Crystal record: FeCoSi (P63/mmc)

FeCoSi was modelled from FeCoGa (P63/mmc) by replacing Ga by Si.

Structure relaxed by PBEsol in the program VASP. Relaxed separately: the machine-learned potential MACE-MPA-0 and r2SCAN (GPAW).

Computing times, on virtual CPUs of a shared Intel Xeon server
Method | k-points | One run
PBEsol (VASP) | 10×10×7 | not given
r2SCAN (GPAW) | 10×10×7 | 3 min on 8 CPUs
MACE-MPA-0 | n/a | under 1 s on 1 CPU
PBEsol+DMFT (w2dynamics) | 18×18×14 | not given
One run is the wall time to compute the 6-atom cell from scratch, at fixed geometry with those k-points, plus any analysis of its bands, orbitals and charges, which differs between methods. DMFT's k-points and times are for primitive cells, which can have fewer atoms, and one run covers its bands and all the iterations of its loop.

A machine-learned potential finds that this structure, once disturbed, distorts and gains at least 51 meV per atom. The density of states is a broadened average over interpolated bands, and can be 20% or more from the value at the Fermi level itself. Bulk FeCoSi was computed with parallel spins. At its relaxed geometry under PBEsol, the lower of two antiparallel starts ends about 50 meV per magnetic atom higher, and no other order was tried.

data_FeCoSi
_symmetry_space_group_name_H-M 'P63/mmc'
_symmetry_Int_Tables_number 194
_cell_length_a 3.904
_cell_length_b 3.904
_cell_length_c 4.838
_cell_angle_alpha 90
_cell_angle_beta 90
_cell_angle_gamma 120
loop_
_atom_site_label
_atom_site_fract_x
_atom_site_fract_y
_atom_site_fract_z
Fe1 0 0 0
Co1 0.3333 0.6667 0.25
Si1 0.6667 0.3333 0.25

Property | PBEsol | MACE-MPA-0 | r2SCAN
Formation energy (eV/atom) | −0.440 | −0.368 | n/a
Spin moment per atom (μB) | 0.72 | n/a | 1.07
Volume per atom (Å³) | 10.64 | 11.15 | n/a
Bulk modulus (GPa) | n/a | 217 | n/a
Density of states at E_F (states/eV per atom) | 1.04 | n/a | 0.66

It has no band gap in PBEsol, and the states at the Fermi level are mainly Fe d and Co d. The hybrid HSE06 in the program VASP has no result, as it failed a test of convergence. Dynamical mean-field theory (PBEsol+DMFT in w2dynamics; U = 7.3 eV and J = 0.88 eV on Co d; U = 6.6 eV and J = 0.82 eV on Fe d) describes the paramagnet at 600 K. Such results depend on U and J. The paramagnet is a metal whose quasiparticles are damped, so its mass enhancement is rough. It has a mass enhancement of 2.8 and unscreened d moments of up to 1.4 μB.

A sample of this composition has been made, with a cell that fits Pnma (Landrum et al., 1998).

At 0 K, MACE-MPA-0 finds it unstable, with imaginary vibration at the zone centre (down to 136i cm⁻¹).